Relaxed structures: GaAl3N2Sb2

In GaAl3N2Sb2, every Al atom was replaced by B or In. Each began in the structure of GaAl3N2Sb2, and the atoms and the lattice relaxed within its symmetry.

GaAl3N2Sb2 (Pm), unstable to distortion according to a learned potential, relaxed in r2SCAN+rVV10 (VASP):
{"group": "Pm", "cell": {"a": 5.243, "b": 3.092, "c": 9.117, "beta": 90.46}, "sites": [["Al", "1a", 0.4334, 0, 0.0005], ["Al", "1b", 0.511, 0.5, 0.2974], ["Al", "1b", 0.934, 0.5, 0.5015], ["Ga", "1a", 0.0054, 0, 0.1954], ["N", "1a", 0.3847, 0, 0.2078], ["N", "1b", 0.872, 0.5, 0.2972], ["Sb", "1a", 0.9292, 0, 0.9006], ["Sb", "1b", 0.4307, 0.5, 0.5996]]}

GaB3N2Sb2 (Pm), unstable to distortion according to a learned potential, relaxed in r2SCAN+rVV10 (VASP):
{"group": "Pm", "cell": {"a": 4.681, "b": 2.893, "c": 8.595, "beta": 90.03}, "sites": [["B", "1a", 0.476, 0, 0.955], ["B", "1b", 0.5321, 0.5, 0.7006], ["B", "1b", 0.905, 0.5, 0.5244], ["Ga", "1a", 0.0156, 0, 0.8134], ["N", "1a", 0.4289, 0, 0.7829], ["N", "1b", 0.8567, 0.5, 0.6901], ["Sb", "1a", 0.8905, 0, 0.1058], ["Sb", "1b", 0.3956, 0.5, 0.4278]]}

GaIn3N2Sb2 (Pm), relaxed in rev-vdW-DF2 (VASP):
{"group": "Pm", "cell": {"a": 5.876, "b": 3.269, "c": 8.917, "beta": 91.56}, "sites": [["Ga", "1a", 0.026, 0, 0.7872], ["In", "1a", 0.4162, 0, 0.0696], ["In", "1b", 0.5243, 0.5, 0.7114], ["In", "1b", 0.9336, 0.5, 0.4373], ["N", "1a", 0.3589, 0, 0.82], ["N", "1b", 0.9007, 0.5, 0.695], ["Sb", "1a", 0.9132, 0, 0.0874], ["Sb", "1b", 0.4276, 0.5, 0.3922]]}

GaIn3N2Sb2 (Pm), relaxed in r2SCAN+rVV10 (VASP):
{"group": "Pm", "cell": {"a": 5.823, "b": 3.25, "c": 8.811, "beta": 91.7}, "sites": [["Ga", "1a", 0.0293, 0, 0.7848], ["In", "1a", 0.412, 0, 0.0746], ["In", "1b", 0.5288, 0.5, 0.715], ["In", "1b", 0.9303, 0.5, 0.433], ["N", "1a", 0.362, 0, 0.8229], ["N", "1b", 0.9042, 0.5, 0.6913], ["Sb", "1a", 0.9095, 0, 0.084], ["Sb", "1b", 0.4244, 0.5, 0.3945]]}
